Relaxed structures: MgZrN2

In MgZrN2, one Mg atom in 8 was replaced by Li, Al or Cu. All runs used one cell of 32 atoms, in which the atoms and the lattice relaxed.

MgZrN2 (Pnma), relaxed in r2SCAN+rVV10:
{"group": "Pnma", "cell": {"a": 6.412, "b": 4.463, "c": 7.381}, "sites": [["Mg", "4c", 0.0785, 0.75, 0.1192], ["N", "4c", 0.0809, 0.25, 0.6157], ["N", "4c", 0.0824, 0.25, 0.1298], ["Zr", "4c", 0.0896, 0.75, 0.6308]]}

MgZrN2 (Pnma), relaxed in HSEsol:
{"group": "Pnma", "cell": {"a": 6.383, "b": 4.423, "c": 7.355}, "sites": [["Mg", "4c", 0.0785, 0.25, 0.1188], ["N", "4c", 0.08, 0.75, 0.6146], ["N", "4c", 0.0833, 0.75, 0.1309], ["Zr", "4c", 0.0893, 0.25, 0.6309]]}

Li substituting for Mg in MgZrN2 (Pnma), 1 in 8, relaxed in r2SCAN:
32
Lattice="-6.4367 4.434 -0.0012 6.4367 4.434 0.0012 -0.0014 -4.434 -7.4426" pbc="T T T"
N -2.695 -1.112 -6.595
Mg -0.502 -1.107 -6.572
N 3.741 -1.105 -6.593
Mg -0.502 3.324 -6.572
N -0.528 -3.325 -6.475
Zr -2.654 1.108 -6.474
N -0.538 1.108 -6.479
Zr 3.795 1.108 -6.439
N -3.783 1.108 -4.741
Zr 0.598 1.108 -4.716
N 2.695 1.108 -4.676
Zr 0.575 5.542 -4.697
N 0.499 -1.105 -4.587
Mg -3.708 3.29 -4.573
N 0.499 3.322 -4.587
Mg 2.728 3.361 -4.572
Li -2.715 1.108 -2.885
N -0.428 1.108 -2.868
N -0.505 5.542 -2.857
Mg 3.721 1.108 -2.822
Zr -0.599 -1.071 -2.746
Zr -0.599 3.288 -2.746
N 3.751 3.286 -2.74
N -2.685 3.365 -2.741
Zr -3.792 3.285 -0.995
N 0.527 3.324 -0.98
Zr 2.645 3.366 -0.993
N 0.527 7.761 -0.98
Mg 0.525 1.108 -0.874
Mg 0.477 5.542 -0.887
N -3.743 5.542 -0.85
N 2.651 5.542 -0.768

Li substituting for Mg in MgZrN2 (Pnma), 1 in 8, relaxed in PBEsol:
32
Lattice="-6.4127 4.4071 -0.0016 6.4127 4.4071 0.0016 -0.0019 -4.4071 -7.4322" pbc="T T T"
N -2.692 -1.106 -6.588
Mg -0.501 -1.101 -6.563
N 3.721 -1.098 -6.586
Mg -0.501 3.304 -6.563
N -0.531 -3.305 -6.464
Zr -2.648 1.102 -6.465
N -0.54 1.102 -6.469
Zr 3.776 1.102 -6.431
N -3.77 1.102 -4.734
Zr 0.591 1.102 -4.709
N 2.68 1.102 -4.671
Zr 0.569 5.509 -4.69
N 0.491 -1.098 -4.578
Mg -3.695 3.271 -4.566
N 0.491 3.302 -4.578
Mg 2.718 3.34 -4.565
Li -2.698 1.102 -2.872
N -0.428 1.102 -2.868
N -0.5 5.509 -2.857
Mg 3.708 1.102 -2.817
Zr -0.594 -1.066 -2.744
N -2.672 3.34 -2.735
Zr -0.594 3.269 -2.744
N 3.741 3.271 -2.733
Zr -3.774 3.267 -0.992
N 0.529 3.304 -0.982
Zr 2.638 3.344 -0.991
N 0.529 7.714 -0.982
Mg 0.522 1.102 -0.875
Mg 0.477 5.509 -0.889
N -3.724 5.509 -0.847
N 2.65 5.509 -0.769

Li substituting for Mg in MgZrN2 (Pnma), 1 in 8, relaxed in r2SCAN+rVV10:
32
Lattice="-6.4228 4.4292 -0.0009 6.4228 4.4292 0.0009 -0.0011 -4.4292 -7.4219" pbc="T T T"
N -2.688 -1.111 -6.573
Mg -0.5 -1.106 -6.552
N 3.735 -1.103 -6.572
Mg -0.5 3.321 -6.552
N -0.524 -3.322 -6.459
Zr -2.646 1.107 -6.454
N -0.535 1.107 -6.464
Zr 3.789 1.107 -6.422
N -3.77 1.107 -4.721
Zr 0.599 1.107 -4.703
N 2.692 1.107 -4.661
Zr 0.577 5.537 -4.683
N 0.501 -1.104 -4.576
Mg -3.7 3.287 -4.563
N 0.501 3.319 -4.576
Mg 2.723 3.357 -4.562
Li -2.711 1.107 -2.872
N -0.431 1.107 -2.859
Mg 3.713 1.107 -2.813
N -0.506 5.537 -2.847
Zr -0.6 -1.07 -2.739
Zr -0.6 3.284 -2.739
N 3.741 3.282 -2.736
N -2.682 3.362 -2.737
Zr -3.786 3.283 -0.992
N 0.524 3.321 -0.975
Zr 2.637 3.361 -0.991
N 0.524 7.753 -0.975
Mg 0.523 1.107 -0.874
Mg 0.476 5.537 -0.888
N -3.736 5.537 -0.849
N 2.646 5.537 -0.771

Li substituting for Mg in MgZrN2 (Pnma), 1 in 8, relaxed in HSE06:
32
Lattice="-6.4187 4.4149 0 6.4187 4.4149 0 0 -4.4149 -7.4395" pbc="T T T"
N -2.691 -1.108 -6.597
Mg -0.499 -1.103 -6.575
N 3.727 -1.099 -6.597
Mg -0.499 3.31 -6.575
N -0.527 -3.311 -6.467
Zr -2.65 1.104 -6.47
N -0.538 1.104 -6.47
Zr 3.782 1.104 -6.434
N -3.774 1.104 -4.746
Zr 0.596 1.104 -4.717
N 2.687 1.104 -4.678
Zr 0.573 5.519 -4.698
N 0.493 -1.1 -4.579
Mg -3.694 3.274 -4.563
N 0.493 3.308 -4.579
Mg 2.725 3.348 -4.563
Li -2.703 1.104 -2.894
N -0.418 1.104 -2.879
N -0.498 5.519 -2.868
Mg 3.711 1.104 -2.819
Zr -0.597 -1.065 -2.744
N -2.674 3.346 -2.729
Zr -0.597 3.272 -2.744
N 3.745 3.276 -2.729
Zr -3.78 3.269 -0.994
N 0.528 3.31 -0.99
Zr 2.639 3.353 -0.994
N 0.528 7.728 -0.99
Mg 0.526 1.104 -0.873
Mg 0.473 5.519 -0.886
N -3.727 5.519 -0.84
N 2.642 5.519 -0.751

Al substituting for Mg in MgZrN2 (Pnma), 1 in 8, relaxed in r2SCAN:
32
Lattice="-6.3906 4.4817 0.0128 6.3906 4.4817 -0.0128 0.0149 -4.4817 -7.3107" pbc="T T T"
N 3.731 -1.125 -6.451
N -2.659 -1.115 -6.438
Mg -0.483 -1.126 -6.42
N -0.511 1.12 -6.362
Zr 3.789 1.12 -6.398
Mg -0.483 3.367 -6.42
N -0.515 -3.361 -6.336
Zr -2.597 1.12 -6.331
Zr 0.56 1.12 -4.585
N 2.664 1.12 -4.627
Zr 0.603 5.602 -4.566
N 0.546 -1.122 -4.516
N -3.629 1.12 -4.453
Mg 2.7 3.341 -4.548
Mg -3.691 3.381 -4.535
N 0.546 3.363 -4.516
Al -2.676 1.12 -2.76
N -0.693 1.12 -2.777
Mg 3.698 1.12 -2.807
N -0.553 5.602 -2.789
Zr -0.573 -1.13 -2.708
N -2.669 3.295 -2.725
Zr -0.573 3.371 -2.708
N 3.721 3.427 -2.738
Zr 2.627 3.34 -0.965
Zr -3.763 3.383 -0.952
N 2.765 5.602 -1.025
Mg 0.479 1.12 -0.865
N 0.534 3.361 -0.943
N -3.705 5.602 -0.878
Mg 0.514 5.602 -0.889
N 0.534 7.843 -0.943

Al substituting for Mg in MgZrN2 (Pnma), 1 in 8, relaxed in PBEsol:
32
Lattice="-6.3695 4.4554 0.0169 6.3695 4.4554 -0.0169 0.0196 -4.4554 -7.3015" pbc="T T T"
N -2.652 -1.109 -6.431
Mg -0.481 -1.119 -6.411
N 3.717 -1.119 -6.448
N -0.51 1.114 -6.35
Zr 3.775 1.114 -6.394
Mg -0.481 3.347 -6.411
N -0.513 -3.342 -6.326
Zr -2.59 1.114 -6.324
Zr 0.557 1.114 -4.576
N 2.653 1.114 -4.627
Zr 0.602 5.569 -4.56
N 0.539 -1.116 -4.505
N -3.62 1.114 -4.45
N 0.539 3.344 -4.505
Mg 2.691 3.323 -4.547
Mg -3.678 3.36 -4.53
Al -2.662 1.114 -2.755
N -0.674 1.114 -2.779
Mg 3.688 1.114 -2.806
N -0.543 5.569 -2.79
Zr -0.566 -1.124 -2.705
N -2.655 3.271 -2.718
Zr -0.566 3.351 -2.705
N 3.715 3.412 -2.735
Zr 2.623 3.322 -0.965
N 2.762 5.569 -1.017
Mg 0.482 1.114 -0.865
N 0.537 3.342 -0.942
Zr -3.747 3.362 -0.948
N -3.683 5.569 -0.873
Mg 0.517 5.569 -0.885
N 0.537 7.796 -0.942

Al substituting for Mg in MgZrN2 (Pnma), 1 in 8, relaxed in r2SCAN+rVV10:
32
Lattice="-6.3784 4.4758 0.0127 6.3784 4.4758 -0.0127 0.0147 -4.4758 -7.2926" pbc="T T T"
N -2.653 -1.114 -6.421
Mg -0.482 -1.124 -6.403
N 3.725 -1.124 -6.434
Zr 3.783 1.119 -6.382
Mg -0.482 3.362 -6.403
N -0.513 -3.357 -6.322
Zr -2.591 1.119 -6.316
N -0.508 1.119 -6.347
Zr 0.56 1.119 -4.572
N 2.661 1.119 -4.614
Zr 0.604 5.595 -4.555
N 0.547 -1.121 -4.507
Mg 2.694 3.337 -4.539
Mg -3.684 3.377 -4.526
N 0.547 3.359 -4.507
N -3.621 1.119 -4.442
Al -2.671 1.119 -2.753
N -0.691 1.119 -2.767
Mg 3.69 1.119 -2.799
N -0.553 5.595 -2.779
Zr -0.573 -1.13 -2.702
N -2.666 3.291 -2.721
Zr -0.573 3.367 -2.702
N 3.712 3.423 -2.733
Zr 2.62 3.335 -0.962
N 2.757 5.595 -1.023
Mg 0.478 1.119 -0.864
Zr -3.758 3.378 -0.95
N 0.531 3.357 -0.938
N -3.7 5.595 -0.878
Mg 0.514 5.595 -0.886
N 0.531 7.832 -0.938

Al substituting for Mg in MgZrN2 (Pnma), 1 in 8, relaxed in HSE06:
32
Lattice="-6.3668 4.4627 0.0094 6.3668 4.4627 -0.0094 0.0109 -4.4627 -7.3082" pbc="T T T"
N 3.704 -1.12 -6.452
N -2.663 -1.111 -6.443
Mg -0.485 -1.122 -6.42
N -0.515 1.116 -6.355
Zr 3.77 1.116 -6.392
Mg -0.485 3.353 -6.42
N -0.52 -3.347 -6.329
Zr -2.593 1.116 -6.33
Zr 0.555 1.116 -4.588
N 2.65 1.116 -4.626
Zr 0.597 5.578 -4.566
N 0.532 -1.117 -4.508
N -3.62 1.116 -4.456
N 0.532 3.349 -4.508
Mg 2.688 3.328 -4.542
Mg -3.679 3.366 -4.532
Al -2.666 1.116 -2.763
N -0.679 1.116 -2.783
Mg 3.682 1.116 -2.807
N -0.543 5.578 -2.792
Zr -0.572 -1.125 -2.706
N -2.658 3.278 -2.723
Zr -0.572 3.357 -2.706
N 3.709 3.416 -2.732
Zr 2.618 3.326 -0.964
Zr -3.749 3.368 -0.955
N 2.763 5.578 -1.015
Mg 0.476 1.116 -0.862
N 0.534 3.347 -0.947
N -3.682 5.578 -0.875
Mg 0.509 5.578 -0.886
N 0.534 7.81 -0.947

Cu substituting for Mg in MgZrN2 (Pnma), 1 in 8, spin-polarized, relaxed in r2SCAN:
32
Lattice="-6.4349 4.4446 0.005 6.4349 4.4446 -0.005 0.0058 -4.4446 -7.3972" pbc="T T T"
N 3.749 -1.108 -6.554
N -2.686 -1.114 -6.549
Mg -0.493 -1.111 -6.516
Mg -0.493 3.333 -6.516
N -0.512 -3.333 -6.421
Zr -2.63 1.111 -6.443
N -0.525 1.111 -6.441
Zr 3.815 1.111 -6.411
N -3.761 1.111 -4.68
Zr 0.602 1.111 -4.678
N 2.706 1.111 -4.65
Mg -3.721 3.305 -4.583
Mg 2.713 3.362 -4.588
Zr 0.566 5.556 -4.637
N 0.518 -1.107 -4.545
N 0.518 3.329 -4.545
Cu -2.762 1.111 -2.812
N -0.429 1.111 -2.826
Mg 3.723 1.111 -2.822
N -2.699 3.259 -2.756
N 3.736 3.407 -2.761
N -0.564 5.556 -2.835
Zr -0.583 -1.059 -2.729
Zr -0.583 3.281 -2.729
Zr -3.795 3.294 -0.974
N 0.536 3.334 -0.964
Zr 2.64 3.373 -0.979
N 0.536 7.778 -0.964
Mg 0.543 1.111 -0.861
N -3.707 5.556 -0.885
Mg 0.469 5.556 -0.896
N 2.669 5.556 -0.804

Cu substituting for Mg in MgZrN2 (Pnma), 1 in 8, spin-polarized, relaxed in PBEsol:
32
Lattice="-6.4088 4.4204 0.0064 6.4088 4.4204 -0.0064 0.0075 -4.4204 -7.3802" pbc="T T T"
N -2.678 -1.108 -6.536
Mg -0.49 -1.106 -6.5
N 3.73 -1.102 -6.543
Mg -0.49 3.316 -6.5
N -0.512 -3.315 -6.402
Zr -2.623 1.105 -6.426
N -0.525 1.105 -6.426
Zr 3.798 1.105 -6.4
N -3.743 1.105 -4.659
Zr 0.593 1.105 -4.666
N 2.688 1.105 -4.644
Mg -3.707 3.287 -4.573
Mg 2.702 3.343 -4.58
Zr 0.564 5.526 -4.621
N 0.51 -1.1 -4.532
N 0.51 3.31 -4.532
Cu -2.727 1.105 -2.796
N -0.434 1.105 -2.821
Mg 3.707 1.105 -2.817
N 3.724 3.384 -2.756
N -0.557 5.526 -2.83
Zr -0.58 -1.054 -2.724
N -2.684 3.246 -2.75
Zr -0.58 3.264 -2.724
Zr -3.774 3.274 -0.973
N 0.537 3.315 -0.964
Zr 2.634 3.356 -0.98
N 0.537 7.736 -0.964
Mg 0.541 1.105 -0.858
N -3.689 5.526 -0.88
Mg 0.468 5.526 -0.897
N 2.667 5.526 -0.807

Cu substituting for Mg in MgZrN2 (Pnma), 1 in 8, spin-polarized, relaxed in r2SCAN+rVV10:
32
Lattice="-6.4194 4.4393 0.0057 6.4194 4.4393 -0.0057 0.0067 -4.4393 -7.3776" pbc="T T T"
N -2.677 -1.113 -6.529
Mg -0.489 -1.11 -6.497
N 3.743 -1.107 -6.535
Mg -0.489 3.329 -6.497
N -0.507 -3.329 -6.406
Zr -2.62 1.11 -6.424
N -0.519 1.11 -6.426
Zr 3.81 1.11 -6.397
N -3.746 1.11 -4.662
Zr 0.602 1.11 -4.665
N 2.702 1.11 -4.638
Mg -3.711 3.302 -4.574
Mg 2.708 3.356 -4.58
Zr 0.568 5.549 -4.623
N 0.519 -1.105 -4.535
N 0.519 3.325 -4.535
Cu -2.761 1.11 -2.798
N -0.431 1.11 -2.816
Mg 3.713 1.11 -2.814
N -2.696 3.257 -2.751
N 3.723 3.402 -2.757
N -0.564 5.549 -2.825
Zr -0.584 -1.058 -2.722
Zr -0.584 3.278 -2.722
Zr -3.787 3.292 -0.971
N 0.532 3.33 -0.959
Zr 2.632 3.367 -0.977
N 0.532 7.768 -0.959
Mg 0.54 1.11 -0.86
N -3.701 5.549 -0.883
Mg 0.468 5.549 -0.896
N 2.664 5.549 -0.809

Cu substituting for Mg in MgZrN2 (Pnma), 1 in 8, spin-polarized, relaxed in HSEsol:
32
Lattice="-6.3898 4.3998 0.005 6.3898 4.3998 -0.005 0.0059 -4.3998 -7.3521" pbc="T T T"
N -2.672 -1.103 -6.515
Mg -0.489 -1.1 -6.478
N 3.717 -1.097 -6.52
Mg -0.489 3.3 -6.478
N -0.512 -3.3 -6.378
Zr -2.613 1.1 -6.401
N -0.524 1.1 -6.395
Zr 3.787 1.1 -6.373
N -3.734 1.1 -4.652
Zr 0.594 1.1 -4.648
N 2.683 1.1 -4.627
Mg -3.694 3.273 -4.553
Mg 2.696 3.326 -4.558
Zr 0.564 5.5 -4.612
N 0.511 -1.096 -4.511
N 0.511 3.296 -4.511
Cu -2.731 1.1 -2.798
N -0.435 1.1 -2.817
Mg 3.695 1.1 -2.807
N -0.556 5.5 -2.825
Zr -0.579 -1.054 -2.711
N -2.676 3.215 -2.732
Zr -0.579 3.254 -2.711
N 3.713 3.385 -2.737
Zr -3.768 3.263 -0.968
N 0.534 3.3 -0.963
Zr 2.622 3.336 -0.974
N 0.534 7.699 -0.963
Mg 0.535 1.1 -0.857
N -3.677 5.5 -0.875
Mg 0.468 5.5 -0.887
N 2.659 5.5 -0.8

Cu substituting for Mg in MgZrN2 (Pnma), 1 in 8, spin-polarized, relaxed in HSE06:
32
Lattice="-6.4241 4.4247 0.0039 6.4241 4.4247 -0.0039 0.0045 -4.4247 -7.392" pbc="T T T"
N -2.689 -1.109 -6.551
N 3.735 -1.103 -6.555
Mg -0.494 -1.106 -6.515
Mg -0.494 3.318 -6.515
N -0.519 -3.319 -6.413
Zr -2.629 1.106 -6.439
N -0.531 1.106 -6.427
Zr 3.804 1.106 -6.405
N -3.761 1.106 -4.687
Zr 0.597 1.106 -4.674
N 2.696 1.106 -4.651
Mg -3.716 3.291 -4.576
Mg 2.709 3.346 -4.58
Zr 0.562 5.531 -4.639
N 0.512 -1.102 -4.536
N 0.512 3.314 -4.536
Cu -2.748 1.106 -2.819
N -0.429 1.106 -2.832
Mg 3.716 1.106 -2.822
N -0.558 5.531 -2.841
Zr -0.579 -1.06 -2.726
N -2.689 3.235 -2.745
Zr -0.579 3.272 -2.726
N 3.736 3.402 -2.749
Zr -3.787 3.281 -0.973
N 0.539 3.319 -0.969
Zr 2.637 3.356 -0.977
N 0.539 7.743 -0.969
Mg 0.54 1.106 -0.86
N -3.696 5.531 -0.88
Mg 0.47 5.531 -0.889
N 2.669 5.531 -0.797
